Computed properties of In6PBi4Sb (P3m1)

In6PBi4Sb was modelled from Ga6PAs4Sb (P3m1; itself made from GaAs by substitution) by replacing Ga by In, then replacing As by Bi.

How was it computed?
r2SCAN: meta-GGA DFT (our DFT code), gave the structure
PBEsol: plane-wave DFT (our DFT code), relaxed for itself
PET-MAD-S 1.6: machine-learned potential, relaxed for itself

Computing times, on virtual CPUs of a shared AMD EPYC server
Method | k-points | One run
r2SCAN (our DFT code) | 7×7×1 | 72 s on 1 CPU
PBEsol (our DFT code) | 7×7×1 | 37 s on 1 CPU
MS1 (VASP) | 7×7×1 | not given
LAK (VASP) | 7×7×1 | not given
HSE06 (VASP) | 8×8×1 | not given
PET-MAD-S 1.6 | n/a | under 1 s on 1 CPU
One run is the wall time to compute the 12-atom cell from scratch, at fixed geometry with those k-points, plus any analysis of its bands, orbitals and charges, which differs between methods. HSE06 (VASP) takes its exact exchange from every second k-point along each axis.

The formation energy's elemental references include orthorhombic P.

Where are the atoms?
The crystal is trigonal (P3m1). Its primitive cell in extended XYZ format, in Å:
12
Lattice="4.6403 0 0 -2.3201 4.0186 0 0 0 22.9897" pbc="T T T"
P 0 2.679 18.278
In 0 2.679 7.716
In 2.32 1.34 3.724
In 0 2.679 15.7
In 2.32 1.34 11.708
In 0 2.679 22.726
In 2.32 1.34 18.925
Bi 0 2.679 2.665
Bi 2.32 1.34 6.65
Bi 0 2.679 10.636
Bi 2.32 1.34 14.617
Sb 2.32 1.34 21.79

What does the calculation predict?
Property | r2SCAN | PBEsol | PET-MAD-S 1.6
Formation energy (eV/atom) | −0.095 | 0.049 | −0.105
Volume per atom (Å³) | 35.72 | 35.11 | 35.59
Bulk modulus (GPa) | n/a | 40 | 39
Shear modulus (GPa) | n/a | 16 | 18
Debye temperature from elasticity (K) | n/a | 160 | 169
Highest TO phonon at Γ (cm⁻¹) | 290 | 284 | 290

It has no band gap in r2SCAN. LAK in the program VASP disagrees on the volume per atom, giving 38.47 Å³.

What is known of its stability?
At 0 K, r2SCAN finds no imaginary vibration at the zone centre.